Relaxed structures: HfSSe

In HfSSe, one Hf atom in 9 was replaced by Y, Zr or Ta. All runs used one cell of 27 atoms, in which the atoms and the lattice relaxed.

Y substituting for Hf in HfSSe (P3m1), 1 in 9, relaxed in PBE+D3(BJ) (VASP):
{"group": "R3m", "cell": {"a": 11.062, "c": 17.605}, "sites": [["Hf", "3a", 0, 0, 0.2189], ["Hf", "3a", 0, 0, 0.5521], ["Hf", "18c", 0.0003, 0.3341, 0.8854], ["S", "9b", 0.0892, 0.5446, 0.4688], ["S", "9b", 0.1104, 0.2208, 0.1401], ["S", "9b", 0.1106, 0.2212, 0.4731], ["Se", "9b", 0.2199, 0.4398, 0.6427], ["Se", "9b", 0.2216, 0.1108, 0.6445], ["Se", "9b", 0.2218, 0.1109, 0.3118], ["Y", "3a", 0, 0, 0.8738]]}

Zr substituting for Hf in HfSSe (P3m1), 1 in 9, relaxed in PBE+D3(BJ) (VASP):
{"group": "R3m", "cell": {"a": 10.978, "c": 17.767}, "sites": [["Hf", "3a", 0, 0, 0.2181], ["Hf", "3a", 0, 0, 0.5513], ["Hf", "18c", 0.0001, 0.3336, 0.8847], ["S", "9b", 0.1081, 0.5541, 0.4718], ["S", "9b", 0.111, 0.222, 0.1391], ["S", "9b", 0.1111, 0.2222, 0.4725], ["Se", "9b", 0.2218, 0.4436, 0.6431], ["Se", "9b", 0.2221, 0.1111, 0.6432], ["Se", "9b", 0.2222, 0.4444, 0.9766], ["Zr", "3a", 0, 0, 0.8835]]}
